Relaxed structures: RbYTl2Cl6

One point defect at a time was put into RbYTl2Cl6: Cl vacancy (site 1 of 2); Cl vacancy (site 2 of 2); Rb interstitial. The perfect cell has 30 atoms. Its lattice was held, and the atoms relaxed.

RbYTl2Cl6 (R3), relaxed in r2SCAN:
{"group": "R3", "cell": {"a": 7.871, "c": 19.426}, "sites": [["Cl", "9b", 0.0261, 0.4103, 0.23], ["Cl", "9b", 0.0777, 0.681, 0.0724], ["Rb", "3a", 0, 0, 0.0016], ["Tl", "3a", 0, 0, 0.2792], ["Tl", "3a", 0, 0, 0.7887], ["Y", "3a", 0, 0, 0.492]]}

A neutral Cl vacancy (site 2 of 2) in RbYTl2Cl6 (R3), 30-atom cell, spin-polarized, relaxed in r2SCAN:
29
Lattice="-3.9355 6.8164 0 3.9355 6.8164 0 0 0 -19.4262" pbc="T T T"
Cl 0.594 2.658 -17.933
Cl -1.986 5.267 -17.704
Cl 1.475 6.101 -17.613
Tl -0.188 8.805 -17.139
Y 0.004 4.517 -16.051
Tl -2.868 7.366 -15.43
Cl 2.337 9.483 -15.102
Cl 2.122 3.74 -14.762
Cl -0.589 5.864 -13.806
Rb 0.186 8.878 -12.851
Cl -2.984 8.288 -11.868
Tl -0.313 4.444 -11.134
Cl 0.241 11.296 -10.593
Cl 1.442 6.901 -10.244
Y 0.097 0.179 -9.887
Cl -0.45 2.296 -8.45
Cl -1.738 6.502 -8.457
Tl 0.211 9.056 -7.914
Rb -0.042 4.655 -6.22
Cl 1.15 7.487 -5.394
Cl -2.014 9.097 -5.408
Cl 0.882 11.058 -5.419
Tl 0.052 0.168 -4.158
Y -0.005 9.233 -3.667
Cl -1.281 7.407 -2.257
Cl 2.256 9.084 -2.314
Cl -1.009 11.252 -2.317
Tl -0.027 4.714 -0.664
Rb 3.832 6.857 -0.216

A neutral Cl vacancy (site 2 of 2) in RbYTl2Cl6 (R3), 30-atom cell, spin-polarized, relaxed in PBEsol:
29
Lattice="-3.8633 6.6914 0 3.8633 6.6914 0 0 0 -19.6335" pbc="T T T"
Cl 0.597 2.584 -18.077
Cl -2.014 5.112 -17.902
Cl 1.445 5.963 -17.858
Tl -0.072 8.629 -17.308
Y -0.032 4.479 -16.219
Tl -2.761 7.265 -15.641
Cl 2.253 9.273 -15.338
Cl -1.767 10.289 -15.021
Cl -0.599 5.686 -13.909
Rb 0.192 8.727 -13.003
Cl -2.963 8.222 -11.993
Tl -0.364 4.428 -11.123
Cl 0.249 11.107 -10.676
Cl 1.416 6.849 -10.351
Y 0.117 0.233 -10.01
Cl -0.411 2.317 -8.555
Cl -1.656 6.411 -8.594
Tl 0.243 8.891 -7.951
Rb -0.061 4.562 -6.229
Cl 1.177 7.368 -5.464
Cl -1.997 8.855 -5.47
Cl 0.802 10.882 -5.479
Tl 0.035 0.145 -4.122
Y -0.02 9.049 -3.729
Cl 2.216 8.937 -2.372
Cl -1.036 11.023 -2.361
Cl -1.226 7.202 -2.327
Tl -0.036 4.583 -0.587
Rb 3.774 6.74 -0.24
